Relaxed structures: HfGeO4

In HfGeO4, one Ge atom in 4 was replaced by V, Cr or Zn. All runs used one cell of 24 atoms, in which the atoms and the lattice relaxed.

HfGeO4 (I41/a), relaxed in HISS:
{"group": "I4_1/a", "origin": 2, "cell": {"a": 4.835, "c": 10.458}, "sites": [["Ge", "4a", 0, 0.25, 0.125], ["Hf", "4b", 0, 0.25, 0.625], ["O", "16f", 0.1702, 0.4826, 0.7933]]}

V substituting for Ge in HfGeO4 (I41/a), 1 in 4, spin-polarized, relaxed in r2SCAN:
24
Lattice="-2.4393 2.4369 -5.2499 2.4393 -2.4369 -5.2499 -4.8639 -4.859 0" pbc="T T T"
O -3.738 -4.024 -8.735
O -1.078 -0.849 -8.734
Hf -4.868 -2.426 -7.87
Hf 0.004 -2.433 -7.872
O -3.262 -6.166 -7.01
O -1.594 -3.559 -7.01
O -3.274 -1.343 -7.021
O -1.598 1.351 -7.021
O -4.032 -3.574 -6.109
O -0.853 -1.297 -6.116
Hf -7.282 -2.434 -5.253
Hf -2.454 -2.418 -5.253
Ge 0.003 -4.85 -5.246
Ge 0.005 -0.017 -5.246
O -3.577 -5.73 -4.373
O -1.279 -3.995 -4.373
O -3.582 -0.826 -4.392
O -1.29 0.834 -4.392
O -3.558 -3.265 -3.485
O -1.354 -1.581 -3.484
V 0.004 -2.433 -2.654
Ge -4.868 -2.426 -2.627
O -3.264 -3.714 -0.859
O -1.579 -1.132 -0.866

V substituting for Ge in HfGeO4 (I41/a), 1 in 4, spin-polarized, relaxed in PBEsol:
24
Lattice="-2.4401 2.4357 -5.2304 2.4401 -2.4357 -5.2304 -4.8564 -4.8477 0" pbc="T T T"
O -3.736 -4.006 -8.714
O -1.079 -0.853 -8.709
Hf -4.862 -2.418 -7.837
Hf 0.006 -2.43 -7.842
O -3.261 -6.158 -6.972
O -1.583 -3.55 -6.972
O -3.271 -1.331 -6.988
O -1.597 1.343 -6.988
O -4.019 -3.56 -6.099
O -0.854 -1.3 -6.101
Ge 0.005 -4.843 -5.224
Hf -7.277 -2.427 -5.234
Hf -2.448 -2.409 -5.234
Ge 0.007 -0.017 -5.224
O -3.578 -0.831 -4.363
O -1.291 0.843 -4.363
O -3.566 -5.729 -4.343
O -1.278 -3.979 -4.343
O -3.548 -3.266 -3.484
O -1.349 -1.571 -3.479
V 0.006 -2.43 -2.655
Ge -4.862 -2.418 -2.621
O -3.265 -3.711 -0.868
O -1.574 -1.123 -0.871

V substituting for Ge in HfGeO4 (I41/a), 1 in 4, spin-polarized, relaxed in HSE06:
24
Lattice="-2.4361 2.4341 -5.2455 2.4361 -2.4341 -5.2455 -4.8617 -4.8578 0" pbc="T T T"
O -3.734 -4.025 -8.728
O -1.086 -0.843 -8.725
Hf -4.864 -2.426 -7.863
Hf 0.003 -2.432 -7.867
O -3.26 -6.162 -7.004
O -1.596 -3.559 -7.004
O -3.27 -1.336 -7.014
O -1.597 1.341 -7.014
O -4.031 -3.573 -6.104
O -0.849 -1.295 -6.111
Ge 0.001 -4.849 -5.243
Hf -7.278 -2.434 -5.248
Hf -2.45 -2.419 -5.248
Ge 0.005 -0.014 -5.243
O -3.575 -5.722 -4.371
O -1.282 -3.999 -4.371
O -3.578 -0.825 -4.387
O -1.289 0.83 -4.387
O -3.558 -3.262 -3.483
O -1.345 -1.586 -3.48
Ge -4.864 -2.426 -2.623
V 0.003 -2.432 -2.645
O -3.262 -3.714 -0.859
O -1.582 -1.133 -0.865

V substituting for Ge in HfGeO4 (I41/a), 1 in 4, spin-polarized, relaxed in HISS:
24
Lattice="-2.4258 2.4251 -5.2205 2.4258 -2.4251 -5.2205 -4.8482 -4.8469 0" pbc="T T T"
O -3.719 -4.023 -8.686
O -1.084 -0.834 -8.684
Ge -2.423 -4.848 -7.828
Hf -4.849 -2.423 -7.828
O -3.248 -6.142 -6.972
O -1.598 -3.553 -6.972
O -3.257 -1.337 -6.981
O -1.593 1.339 -6.981
O -4.026 -3.569 -6.073
O -0.844 -1.286 -6.083
Ge -0.001 -4.835 -5.22
Hf -7.254 -2.429 -5.221
Hf -2.444 -2.416 -5.221
Ge 0.003 -0.014 -5.22
O -3.57 -5.699 -4.353
O -1.276 -3.997 -4.353
O -3.567 -0.817 -4.368
O -1.282 0.819 -4.368
O -3.553 -3.247 -3.465
O -1.34 -1.589 -3.464
V 0.001 -2.424 -2.624
Hf -2.425 0.001 -2.611
O -3.246 -3.702 -0.853
O -1.581 -1.137 -0.863

Cr substituting for Ge in HfGeO4 (I41/a), 1 in 4, spin-polarized, relaxed in r2SCAN:
24
Lattice="-2.4292 2.4294 -5.2506 2.4292 -2.4294 -5.2506 -4.859 -4.8594 0" pbc="T T T"
O -1.113 -0.845 -8.754
O -3.736 -4.024 -8.732
Ge -2.43 -4.859 -7.874
Hf -4.859 -2.43 -7.868
O -3.267 -6.163 -7.013
O -1.593 -3.556 -7.013
O -3.273 -1.32 -7.004
O -1.586 1.32 -7.004
O -4.022 -3.566 -6.106
O -0.85 -1.291 -6.129
Ge 0.002 -4.851 -5.251
Hf -7.282 -2.432 -5.251
Hf -2.436 -2.428 -5.251
Ge -0.002 -0.008 -5.251
O -3.572 -5.71 -4.377
O -1.288 -4.008 -4.377
O -3.562 -0.837 -4.391
O -1.297 0.837 -4.391
O -3.553 -3.265 -3.482
O -1.316 -1.585 -3.504
Cr 0 -2.43 -2.627
Hf -2.429 0 -2.633
O -3.267 -3.723 -0.855
O -1.579 -1.139 -0.878

Cr substituting for Ge in HfGeO4 (I41/a), 1 in 4, spin-polarized, relaxed in PBEsol:
24
Lattice="-2.4271 2.4271 -5.2306 2.4271 -2.4271 -5.2306 -4.8544 -4.8544 0" pbc="T T T"
O -3.735 -4.012 -8.711
O -1.118 -0.849 -8.727
Ge -2.427 -4.854 -7.844
Hf -4.854 -2.427 -7.837
O -3.272 -6.16 -6.975
O -1.582 -3.549 -6.975
O -3.274 -1.312 -6.971
O -1.58 1.312 -6.971
O -4.01 -3.558 -6.096
O -0.855 -1.295 -6.114
Ge 0 -4.846 -5.231
Hf -7.277 -2.431 -5.231
Hf -2.432 -2.424 -5.231
Ge 0 -0.008 -5.231
O -3.556 -0.844 -4.362
O -1.298 0.844 -4.362
O -3.562 -5.711 -4.35
O -1.293 -3.998 -4.35
O -3.546 -3.27 -3.481
O -1.309 -1.578 -3.496
Cr 0 -2.427 -2.617
Hf -2.427 0 -2.624
O -3.272 -3.724 -0.865
O -1.572 -1.133 -0.884

Cr substituting for Ge in HfGeO4 (I41/a), 1 in 4, spin-polarized, relaxed in HSE06:
24
Lattice="-2.427 2.4273 -5.246 2.427 -2.4273 -5.246 -4.8555 -4.8562 0" pbc="T T T"
O -3.732 -4.024 -8.725
O -1.12 -0.839 -8.744
Ge -2.428 -4.856 -7.866
Hf -4.855 -2.429 -7.862
O -3.262 -6.157 -7.007
O -1.594 -3.554 -7.007
O -3.266 -1.313 -6.999
O -1.589 1.312 -6.999
O -4.021 -3.563 -6.102
O -0.845 -1.29 -6.122
Ge 0.001 -4.849 -5.246
Hf -7.278 -2.431 -5.246
Hf -2.432 -2.426 -5.246
Ge -0.001 -0.007 -5.246
O -3.567 -5.7 -4.375
O -1.289 -4.011 -4.375
O -3.559 -0.834 -4.386
O -1.296 0.833 -4.386
O -3.552 -3.26 -3.479
O -1.308 -1.589 -3.498
Cr 0 -2.428 -2.623
Hf -2.427 0 -2.631
O -3.262 -3.721 -0.856
O -1.583 -1.138 -0.876

Cr substituting for Ge in HfGeO4 (I41/a), 1 in 4, spin-polarized, relaxed in HISS:
24
Lattice="-2.4198 2.4196 -5.2226 2.4198 -2.4196 -5.2226 -4.8389 -4.8386 0" pbc="T T T"
O -3.715 -4.015 -8.686
O -1.114 -0.83 -8.703
Ge -2.419 -4.839 -7.833
Hf -4.839 -2.419 -7.827
O -3.243 -6.132 -6.977
O -1.596 -3.546 -6.977
O -3.249 -1.308 -6.97
O -1.591 1.308 -6.97
O -4.015 -3.553 -6.073
O -0.835 -1.283 -6.092
Ge 0.002 -4.833 -5.222
Hf -7.253 -2.42 -5.223
Hf -2.425 -2.418 -5.223
Ge -0.002 -0.006 -5.222
O -3.56 -5.675 -4.357
O -1.279 -4.003 -4.357
O -3.55 -0.823 -4.368
O -1.289 0.823 -4.368
O -3.543 -3.242 -3.463
O -1.306 -1.589 -3.481
Cr 0 -2.419 -2.614
Hf -2.42 0 -2.618
O -3.243 -3.705 -0.85
O -1.585 -1.137 -0.87

Zn substituting for Ge in HfGeO4 (I41/a), 1 in 4, spin-polarized, relaxed in r2SCAN:
24
Lattice="-2.4529 2.4581 -5.2253 2.4529 -2.4581 -5.2253 -4.908 -4.9185 0" pbc="T T T"
O -3.763 -4.087 -8.702
O -1.009 -0.884 -8.725
Ge -2.455 -4.918 -7.829
Hf -4.907 -2.46 -7.832
O -3.29 -6.238 -6.98
O -1.62 -3.597 -6.98
O -3.337 -1.438 -6.938
O -1.57 1.437 -6.938
O -4.076 -3.664 -6.095
O -0.85 -1.344 -6.067
Ge -0.021 -4.865 -5.228
Hf -7.326 -2.468 -5.22
Hf -2.489 -2.452 -5.22
Ge 0.019 -0.052 -5.228
O -3.578 -5.778 -4.362
O -1.332 -4.058 -4.362
O -3.643 -0.819 -4.383
O -1.264 0.818 -4.383
O -3.599 -3.291 -3.476
O -1.446 -1.575 -3.5
Zn -0.001 -2.459 -2.625
Hf -2.453 -0.001 -2.624
O -3.286 -3.713 -0.87
O -1.604 -1.115 -0.842

Zn substituting for Ge in HfGeO4 (I41/a), 1 in 4, spin-polarized, relaxed in PBEsol:
24
Lattice="-2.4516 2.4547 -5.2102 2.4516 -2.4547 -5.2102 -4.9045 -4.9105 0" pbc="T T T"
O -3.761 -4.071 -8.688
O -1.009 -0.886 -8.712
Ge -2.453 -4.91 -7.804
Hf -4.904 -2.456 -7.8
O -3.3 -6.23 -6.947
O -1.605 -3.59 -6.947
O -3.337 -1.435 -6.912
O -1.567 1.434 -6.912
O -4.058 -3.657 -6.089
O -0.852 -1.349 -6.057
Ge -0.025 -4.856 -5.212
Hf -7.32 -2.469 -5.208
Hf -2.488 -2.442 -5.208
Ge 0.025 -0.054 -5.212
O -3.644 -0.827 -4.355
O -1.26 0.827 -4.355
O -3.562 -5.774 -4.343
O -1.343 -4.046 -4.343
O -3.596 -3.295 -3.478
O -1.444 -1.569 -3.501
Zn 0 -2.455 -2.616
Hf -2.452 0 -2.621
O -3.298 -3.709 -0.879
O -1.6 -1.106 -0.847

Zn substituting for Ge in HfGeO4 (I41/a), 1 in 4, spin-polarized, relaxed in r2SCAN+rVV10:
24
Lattice="-2.4465 2.4532 -5.2068 2.4465 -2.4532 -5.2068 -4.8961 -4.9093 0" pbc="T T T"
O -3.752 -4.076 -8.675
O -1.01 -0.884 -8.696
Ge -2.449 -4.909 -7.801
Hf -4.895 -2.455 -7.806
O -3.282 -6.227 -6.951
O -1.616 -3.59 -6.951
O -3.328 -1.43 -6.911
O -1.566 1.429 -6.911
O -4.068 -3.657 -6.078
O -0.85 -1.341 -6.049
Ge -0.018 -4.856 -5.208
Hf -7.31 -2.462 -5.198
Hf -2.481 -2.449 -5.198
Ge 0.017 -0.052 -5.208
O -3.632 -0.823 -4.364
O -1.263 0.822 -4.364
O -3.57 -5.767 -4.343
O -1.327 -4.05 -4.343
O -3.592 -3.288 -3.468
O -1.438 -1.571 -3.49
Zn -0.001 -2.454 -2.62
Hf -2.447 -0.001 -2.616
O -3.276 -3.707 -0.871
O -1.598 -1.113 -0.842

Zn substituting for Ge in HfGeO4 (I41/a), 1 in 4, spin-polarized, relaxed in HSE06:
24
Lattice="-2.4239 2.4638 -5.243 2.4239 -2.4638 -5.243 -4.9102 -4.9898 0" pbc="T T T"
Hf -0.005 -0.016 -10.393
O -0.997 -0.894 -8.764
O -3.746 -4.133 -8.745
Ge -2.471 -4.974 -7.828
O -3.262 -6.331 -6.99
O -1.679 -3.618 -6.99
O -3.335 -1.494 -6.925
O -1.544 1.463 -6.925
O -4.196 -3.756 -6.174
O -0.874 -1.372 -6.097
Ge 0.002 -4.88 -5.248
Hf -2.45 -2.479 -5.15
Ge -0.033 -0.079 -5.248
O -3.614 -5.824 -4.361
O -1.328 -4.124 -4.361
O -3.611 -0.863 -4.398
O -1.268 0.831 -4.398
O -3.619 -3.352 -3.502
O -1.458 -1.601 -3.521
Hf -2.471 -4.974 -2.678
Zn -0.016 -2.479 -2.683
Hf -2.44 -0.016 -2.667
O -3.169 -3.729 -0.931
O -1.581 -1.123 -0.854

Zn substituting for Ge in HfGeO4 (I41/a), 1 in 4, spin-polarized, relaxed in HISS:
24
Lattice="-2.4354 2.4512 -5.2179 2.4354 -2.4512 -5.2179 -4.9079 -4.9395 0" pbc="T T T"
Hf -0.009 -0.006 -10.343
O -3.741 -4.093 -8.689
O -0.98 -0.88 -8.714
Ge -2.463 -4.93 -7.795
O -3.249 -6.276 -6.961
O -1.677 -3.585 -6.961
O -3.286 -1.47 -6.912
O -1.603 1.451 -6.912
O -4.179 -3.698 -6.132
O -0.848 -1.353 -6.052
Ge -0.002 -4.861 -5.22
Ge -0.016 -0.059 -5.22
Hf -2.445 -2.463 -5.125
O -3.621 -0.851 -4.396
O -1.268 0.832 -4.396
O -3.613 -5.762 -4.326
O -1.314 -4.099 -4.326
O -3.621 -3.316 -3.471
O -1.474 -1.59 -3.496
Hf -2.463 -4.93 -2.65
Zn -0.009 -2.46 -2.744
Hf -2.445 -0.009 -2.64
O -3.183 -3.711 -0.915
O -1.606 -1.116 -0.834
